Y2ScInAs4 (I-4m2)

This crystal was modelled from Y2ScAlN4 (I-4m2; itself made from ScN by substitution) by replacing Al by In, then replacing N by As.

The geometry is from r2SCAN (VASP, 520 eV cutoff) under symmetry constraints. Single-point runs followed with GAM (VASP). Values from PBEsol (VASP) and the machine-learned potential PET-MAD-S 1.6 follow a separate relaxation.

Computing times, on virtual CPUs of a shared AMD EPYC server
Method | k-points | One run
r2SCAN (VASP) | 9×9×9 | 3.2 min on 12 CPUs
PBEsol (VASP) | 9×9×9 | 2 min on 8 CPUs
GAM (VASP) | 9×9×9 | 8.2 min on 2 CPUs
HSE06 (VASP) | 5×5×5 | 68 min on 16 CPUs
PET-MAD-S 1.6 | n/a | under 1 s on 1 CPU
One run is the wall time to compute the 8-atom cell from scratch, at fixed geometry with those k-points, plus any analysis of its bands, orbitals and charges, which differs between methods.

GAM is a nonseparable gradient functional of the Minnesota family, made for molecules, including those with transition metals. The density of states is a broadened average over interpolated bands, and can be 20% or more from the value at the Fermi level itself.

The crystal is tetragonal (I-4m2). Its primitive cell in fractional coordinates:
a, b, c = 7.02, 7.02, 7.02 Å; α, β, γ = 131.77°, 131.77°, 70.6°
As 0.2572 0.2572 0
As 0.9987 0.4987 0.5
As 0.7428 0.7428 0
As 0.5013 0.0013 0.5
In 0.75 0.25 0.5
Sc 0.5 0.5 0
Y 0 0 0
Y 0.25 0.75 0.5

Formation energy (eV/atom): r2SCAN gives −1.263, PBEsol gives −1.046, PET-MAD-S 1.6 gives −1.268
Volume per atom (Å³): r2SCAN gives 23.57, PBEsol gives 22.90, PET-MAD-S 1.6 gives 23.54
Bulk modulus (GPa): PET-MAD-S 1.6 gives 74
Density of states at E_F (states/eV per atom): r2SCAN gives 0.10, PBEsol gives 0.19, GAM gives 0.20

It has no band gap in r2SCAN.

At 0 K, PET-MAD-S 1.6 finds a vibration that is very soft or unstable.